Magnetic moments of SrAuNiSn2 (P4/nmm)

The starting structure is that of SrAu2Sn2 (P4/nmm), with the Au on one of its sites replaced by Ni.

VASP relaxed the atoms and the lattice in PBE, with PBE PAW potentials (Ni_pv, Sr_sv, Sn_d, Au), a 520 eV cutoff, Gaussian smearing of 0.1 eV and 6×6×3 k-points along the computed cell's own vectors. The spins are collinear and spin–orbit coupling is left out, so no moment has an orbital part. An atom's moment is the part within a sphere round it, so the atoms' moments needn't add up to the cell's.

Computing times, on virtual CPUs of a shared server
Method | k-points | Work | Runs | Total CPU time
PBE (VASP) | 6×6×3 | 1 cell of 10 atoms, relaxed | 7 | 2.5 h
A total includes any relaxation, mostly from another method's geometry, and further runs for band edges, spin states, other properties or references, whose cells and meshes can differ.

The PBE formation energy is against the pure elements, each relaxed by the same method, and has no fitted corrections. In a test on known compounds, such values lay typically 0.05 eV per atom from measured enthalpies, and over 0.18 in one case of ten. It doesn't show whether the crystal is stable against other compounds.

The crystal is tetragonal, P4/nmm (No. 129, origin choice 1), with a = 4.674 Å, c = 10.547 Å. These and the sites are of the conventional cell, and the computed one has 10 atoms.

Element | Site | Position | Spin moment in PBE (μB)
Ni | 2c | 1/2, 0, 0.1114 | 0.00
Sr | 2c | 0, 1/2, 0.2528 | 0.00
Sn | 2a | 0, 0, 0 | 0.00
Sn | 2c | 1/2, 0, 0.3504 | 0.00
Au | 2b | 0, 0, 1/2 | 0.00

Net spin moment of the 10-atom cell: PBE gives 0.00 μB
Formation energy: PBE gives −0.496 eV/atom
Volume: PBE gives 23.04 Å³ per atom

In PBE the state given has no atom with a moment of 0.1 μB or more, and no gap or one of under 0.1 eV. Its spins started with sizes of 1.5 μB on Ni. The crystal was first relaxed from a start with parallel spins, and two other patterns of signs were then tried at that geometry. Both ended with much the same moments as the first. An order that wasn't tried may lie lower. The relaxation kept the symmetry of the atoms and their starting spins. Any distortions of under 0.02 Å were then averaged out.